Relaxed structures: ScGeSbTe4

Biaxial strain was applied to ScGeSbTe4 in the (001) plane. Positive strain is tensile. Indices refer to the conventional cell of the ordered crystal (I-4m2). The atoms and the rest of the lattice relaxed, so that the only stress is the imposed one.

ScGeSbTe4 (I-4m2), unstable to distortion according to a learned potential, relaxed in PBE (VASP):
{"group": "I-4m2", "cell": {"a": 6.033, "c": 11.919}, "sites": [["Ge", "2a", 0, 0, 0], ["Sb", "2d", 0, 0.5, 0.75], ["Sc", "2b", 0, 0, 0.5], ["Te", "4e", 0, 0, 0.2564], ["Te", "4f", 0, 0.5, 0.0045]]}

ScGeSbTe4 (I-4m2), -1.5% biaxial strain in the (001) plane, relaxed in PBE (VASP):
{"group": "I-4m2", "cell": {"a": 5.943, "c": 11.947}, "sites": [["Ge", "2a", 0, 0, 0], ["Sb", "2d", 0, 0.5, 0.75], ["Sc", "2b", 0, 0, 0.5], ["Te", "4e", 0, 0, 0.2562], ["Te", "4f", 0, 0.5, 0.0039]]}

ScGeSbTe4 (I-4m2), -0.75% biaxial strain in the (001) plane, relaxed in PBE (VASP):
{"group": "I-4m2", "cell": {"a": 5.988, "c": 11.933}, "sites": [["Ge", "2a", 0, 0, 0], ["Sb", "2d", 0, 0.5, 0.75], ["Sc", "2b", 0, 0, 0.5], ["Te", "4e", 0, 0, 0.2563], ["Te", "4f", 0, 0.5, 0.0042]]}

ScGeSbTe4 (I-4m2), +0.75% biaxial strain in the (001) plane, relaxed in PBE (VASP):
{"group": "I-4m2", "cell": {"a": 6.079, "c": 11.905}, "sites": [["Ge", "2a", 0, 0, 0], ["Sb", "2d", 0, 0.5, 0.75], ["Sc", "2b", 0, 0, 0.5], ["Te", "4e", 0, 0, 0.2565], ["Te", "4f", 0, 0.5, 0.0048]]}

ScGeSbTe4 (I-4m2), +1.5% biaxial strain in the (001) plane, relaxed in PBE (VASP):
{"group": "I-4m2", "cell": {"a": 6.124, "c": 11.892}, "sites": [["Ge", "2a", 0, 0, 0], ["Sb", "2d", 0, 0.5, 0.75], ["Sc", "2b", 0, 0, 0.5], ["Te", "4e", 0, 0, 0.2566], ["Te", "4f", 0, 0.5, 0.0051]]}

ScGeSbTe4 (I-4m2), +1.5% biaxial strain in the (001) plane, other dimensions held, relaxed in PBE (VASP):
{"group": "I-4m2", "cell": {"a": 6.124, "c": 11.919}, "sites": [["Ge", "2a", 0, 0, 0], ["Sb", "2d", 0, 0.5, 0.75], ["Sc", "2b", 0, 0, 0.5], ["Te", "4e", 0, 0, 0.2568], ["Te", "4f", 0, 0.5, 0.0046]]}
